Bi3SbSe3Te3 (Pm)

The starting structure is that of Bi2Te3 (R-3m), with 1/2 of the Te replaced by Se and 1/4 of the Bi replaced by Sb in one ordered arrangement.

Method
Structure relaxed by PBE+D3(BJ) in the program GPAW. Also run on that structure: the hybrid HSE06 (VASP). Relaxed separately: the machine-learned potential PET-OMAD-S+D3(BJ).

Computing times, on virtual CPUs of a shared server
Method | k-points | One run
PBE+D3(BJ) (GPAW) | 3×6×3 | 2.1 min on 4 CPUs
HSE06 (VASP) | 2×3×1 | not given
PET-OMAD-S+D3(BJ) | n/a | under 1 s on 1 CPU
One run is the wall time to compute the 10-atom cell from scratch, at fixed geometry with those k-points, plus any analysis of its bands, orbitals and charges, which differs between methods.

Spin-orbit coupling is left out of the properties listed below, though the crystal holds Bi, Sb and Te.

Structure
data_Bi3SbSe3Te3
_symmetry_space_group_name_H-M 'Pm'
_symmetry_Int_Tables_number 6
_cell_length_a 7.272
_cell_length_b 4.231
_cell_length_c 10.126
_cell_angle_alpha 90
_cell_angle_beta 102.03
_cell_angle_gamma 90
loop_
_atom_site_label
_atom_site_fract_x
_atom_site_fract_y
_atom_site_fract_z
Se1 0.7763 0 0.3503
Se2 0 0 0.9996
Se3 0.2322 0 0.6543
Sb1 0.5998 0 0.7903
Te1 0.2804 0.5 0.3863
Te2 0.5042 0.5 0.9951
Te3 0.714 0.5 0.616
Bi1 0.3916 0 0.2009
Bi2 0.1039 0.5 0.8111
Bi3 0.8976 0.5 0.1962

Sb has 2 Se at 2.74 to 3.22 and 4 Te at 2.98 to 3.14 Å.

Properties
Property | Method and value
Band gap (eV) | PBE+D3(BJ) gives 0.00, HSE06 gives 0.37
Formation energy (eV/atom) | PBE+D3(BJ) gives −0.266, PET-OMAD-S+D3(BJ) gives −0.260
Volume per atom (Å³) | PBE+D3(BJ) gives 30.47, PET-OMAD-S+D3(BJ) gives 28.69
Bulk modulus (GPa) | PET-OMAD-S+D3(BJ) gives 44

It has no band gap in PBE+D3(BJ).

Stability
At 0 K, PET-OMAD-S+D3(BJ) finds no imaginary vibration in a supercell of 80 atoms.